Relaxed structures: CeNi2Ge2

Films of CeNi2Ge2 with (100) faces were cut to different thicknesses. Each has the bulk's composition, and bare surfaces. Indices refer to the conventional cell of the ordered crystal (I4/mmm). The in-plane lattice was held at the bulk's, and all atoms relaxed.

CeNi2Ge2 (I4/mmm), relaxed in PBEsol (VASP):
{"group": "I4/mmm", "cell": {"a": 4.083, "c": 9.621}, "sites": [["Ce", "2a", 0, 0, 0], ["Ge", "4e", 0, 0, 0.3698], ["Ni", "4d", 0, 0.5, 0.25]]}

The (100) surface of CeNi2Ge2 (I4/mmm), 4.1 Å film, relaxed in PBEsol (VASP):
10
Lattice="9.6209 0 0 0 4.0824 0 0 0 15.0409" pbc="T T F"
Ge 1.342 2.041 6.189
Ge 8.279 2.041 6.189
Ni 2.278 0 6.788
Ni 7.343 0 6.788
Ce 4.81 2.041 6.978
Ce 0 0 8.063
Ni 2.532 2.041 8.253
Ni 7.089 2.041 8.253
Ge 3.468 0 8.851
Ge 6.153 0 8.851

The (100) surface of CeNi2Ge2 (I4/mmm), 8.2 Å film, relaxed in PBEsol (VASP):
20
Lattice="9.6209 0 0 0 4.0824 0 0 0 19.1227" pbc="T T F"
Ge 1.388 2.041 6.262
Ge 8.233 2.041 6.262
Ni 2.385 0 6.749
Ni 7.236 0 6.749
Ce 4.81 2.041 6.699
Ce 0 0 8.299
Ni 2.477 2.041 8.337
Ni 7.144 2.041 8.337
Ge 3.557 0 8.766
Ge 6.064 0 8.766
Ge 1.253 2.041 10.356
Ge 8.368 2.041 10.356
Ni 2.334 0 10.786
Ni 7.287 0 10.786
Ce 4.81 2.041 10.823
Ce 0 0 12.423
Ni 2.426 2.041 12.374
Ni 7.195 2.041 12.374
Ge 3.423 0 12.861
Ge 6.198 0 12.861
